Na2FeRuS6 (R-3)

Na2FeRuS6 was built from LiRuO3 (R-3c) by replacing Li by Na, then replacing 50% of the Ru by Fe in an ordered pattern, then replacing O by S.

The geometry is from PBEsol (VASP, 520 eV cutoff) under symmetry constraints. Single-point runs followed with r2SCAN+SOC (VASP).

Computing times, on virtual CPUs of a shared AMD EPYC server
Method | k-points | One run
PBEsol (VASP) | 6×6×6 | 2.8 min on 4 CPUs
r2SCAN+SOC (VASP) | 6×6×6 | 12 min on 16 CPUs
TM (VASP) | 6×6×6 | 8.1 min on 4 CPUs
One run is the wall time to compute the 10-atom cell from scratch, at fixed geometry with those k-points, plus any analysis of its bands, orbitals and charges, which differs between methods.

A machine-learned potential finds that this structure, once disturbed, distorts and gains at least 161 meV per atom. The formation energy's elemental references include the S8 molecule. The density of states is a broadened average over interpolated bands, and can be 20% or more from the value at the Fermi level itself. The spins were started parallel, and another order may lie lower.

The crystal is trigonal (R-3). Its primitive cell in POSCAR format:
Na2FeRuS6
1.0
3.2662 1.8857 4.5959
-3.2662 1.8857 4.5959
0 -3.7715 4.5959
Na S Fe Ru
2 6 1 1
Direct
0.7362 0.7362 0.7362
0.2638 0.2638 0.2638
0.1521 0.3597 0.7588
0.8479 0.6403 0.2412
0.7588 0.1521 0.3597
0.2412 0.8479 0.6403
0.3597 0.7588 0.1521
0.6403 0.2412 0.8479
0.5 0.5 0.5
0 0 0

Formation energy (eV/atom): PBEsol gives −0.310
Spin moment per atom (μB): PBEsol gives 0.23, r2SCAN+SOC gives 0.34
Volume per atom (Å³): PBEsol gives 16.98
Density of states at E_F (states/eV per atom): PBEsol gives 0.77, r2SCAN+SOC gives 0.68

It has no band gap in PBEsol, and the states at the Fermi level are mainly S p and Ru d. r2SCAN in the program GPAW has no result, as it didn't converge within the allowed steps. The hybrid HSE06 in the program VASP has no result, as it failed a test of convergence.